Crystal record: Ca4SnGeP4 (Cm)

Ca4SnGeP4 was modelled from Ca2GeP2 (Cmc21) by replacing 50% of the Ge by Sn in an ordered pattern.

How was it computed?
The geometry is from r2SCAN (our DFT code, 500 eV cutoff) under symmetry constraints. Single-point runs followed with the hybrid HSE06 (VASP). Values from PBEsol (our DFT code) follow a separate relaxation.

Computing times, on virtual CPUs of a shared AMD EPYC server
Method | k-points | One run
r2SCAN (our DFT code) | 6×4×6 | 2.1 min on 1 CPU
PBEsol (our DFT code) | 6×4×6 | 88 s on 1 CPU
SCAN (VASP) | 6×4×6 | not given
HSE06 (VASP) | 4×2×4 | not given
HSEsol (our DFT code) | 4×3×4 | 1.8 min on 2 CPUs
One run is the wall time to compute the 10-atom cell from scratch, at fixed geometry with those k-points, plus any analysis of its bands, orbitals and charges, which differs between methods. Semilocal runs correct the energies, forces and stresses of HSEsol (our DFT code) for a coarse k-mesh, and a single run's time leaves them out.

The formation energy's elemental references include orthorhombic P.

What does the calculation predict?
Property | Method and value
Band gap (eV) | r2SCAN gives 0.41, HSE06 gives 0.69, PBEsol gives 0.09
Formation energy (eV/atom) | r2SCAN gives −0.930, PBEsol gives −0.830
Volume per atom (Å³) | r2SCAN gives 23.52, PBEsol gives 22.76
Harmonic-mean electron mass (m_e) | r2SCAN gives 0.324

In r2SCAN the gap is indirect; the valence edge is mainly P p. mBEEF in the program VASP has no result, as its relaxation didn't settle in 14 steps.

What is known of its stability?
At 0 K, r2SCAN finds no imaginary vibration at the zone centre, though PBEsol finds it unstable against strain.

Where are the atoms?
{"space_group": "Cm (No. 8)", "abc_angstrom": [19.363, 3.865, 6.287], "angles": [90, 90.65, 90], "sites": [["P", "2a", 0.8142, 0, 0.282], ["P", "2a", 0.1968, 0, 0.7735], ["P", "2a", 0.5812, 0, 0.3072], ["P", "2a", 0.4179, 0, 0.8282], ["Ca", "2a", 0.9628, 0, 0.5065], ["Ca", "2a", 0.0253, 0, 0.0158], ["Ca", "2a", 0.807, 0, 0.7988], ["Ca", "2a", 0.1953, 0, 0.2843], ["Sn", "2a", 0.6122, 0, 0.703], ["Ge", "2a", 0.3874, 0, 0.195]]}